Crystal record: Sc2HfAu2 (P-3m1)

Sc2HfAu2 was built from Sc2HfIr2 (P-3m1) by replacing Ir by Au.

How was it computed?
Our DFT code relaxed the cell in r2SCAN, with our DFT code's soft PAW datasets, plane waves to 500 eV, Gaussian smearing of 0.1 eV. A copy was also relaxed with the hybrid HSE06 (our DFT code).

Computing times, on virtual CPUs of a shared AMD EPYC server
Method | k-points | One run
r2SCAN (our DFT code) | 9×9×6 | 41 s on 1 CPU
SCAN (VASP) | 9×9×6 | not given
TM (VASP) | 9×9×6 | not given
HSE06 (our DFT code) | 7×7×5 | 35 s on 4 CPUs
HSEsol (our DFT code) | 7×7×5 | 32 s on 4 CPUs
One run is the wall time to compute the 5-atom cell from scratch, at fixed geometry with those k-points, plus any analysis of its bands, orbitals and charges, which differs between methods.

A machine-learned potential finds that this structure, once disturbed, distorts and gains at least 80 meV per atom. The plasma energy is the unscreened one, from the bands' slopes on the Fermi surface, which was sampled on a fine grid of its own, and not on the k-mesh. It is not the plasmon's energy, which is shifted by transitions between bands. Among metals that have been measured, Drude fits to optical data mostly come within 10% of such values for simple and noble metals. They are up to about 40% lower for transition metals and their compounds, and lower still for strongly correlated ones. The mean over directions is a root mean square, and can be far from the value in any one direction: here the values in the basal plane and along c differ by a factor of up to 1.5. Spin-orbit coupling can matter with Au and Hf: in tests on metals with 5d elements, it lowered the plasma energy by 5% typically and 17% at most. The product ρλ of resistivity and mean free path follows from the Fermi surface alone, which was sampled on a fine grid of its own, and not on the k-mesh. It assumes one mean free path λ for all electrons, and gives neither ρ nor λ by itself. The smaller it is, the less resistivity a thin film's or wire's surfaces add. As a guide to real films it is rough: among metals that have been measured, fits to resistivity against thickness match it for some, and are larger for most, at times tenfold. The mean over directions is a harmonic one, and can be far from the value in any one direction: here the values in the basal plane and along c differ by a factor of up to 1.9. Spin-orbit coupling can matter with Au and Hf: in tests on W and Pt, it raised ρλ by 10 to 25%. HSE06 tends to make a metal's bands too wide and its moments too large, so a GGA is often nearer to measurement.

Where are the atoms?
data_Sc2HfAu2
_symmetry_space_group_name_H-M 'P-3m1'
_symmetry_Int_Tables_number 164
_cell_length_a 4.605
_cell_length_b 4.605
_cell_length_c 5.988
_cell_angle_alpha 90
_cell_angle_beta 90
_cell_angle_gamma 120
loop_
_atom_site_label
_atom_site_fract_x
_atom_site_fract_y
_atom_site_fract_z
Sc1 0.3333 0.6667 0.3389
Hf1 0 0 0
Au1 0.6667 0.3333 0.187

What does the calculation predict?
Formation energy (eV/atom): r2SCAN gives −0.478, HSE06 gives −0.432
Volume per atom (Å³): r2SCAN gives 21.99, HSE06 gives 22.07
Drude plasma energy (mean over directions), in eV: r2SCAN gives 2.94
Resistivity times mean free path, ρλ (mean over directions), in 10⁻¹⁶ Ω m²: r2SCAN gives 19.4

It has no band gap in r2SCAN, and the states at the Fermi level are mainly Sc d and Hf d. It has none in HSE06 or HSEsol either. SCAN in the program VASP disagrees on the formation energy, giving −0.692 eV/atom. TM in the program VASP disagrees on the formation energy, giving −0.309 eV/atom.

What is known of its stability?
At 0 K, PBEsol in our DFT code finds no imaginary vibration at the zone centre.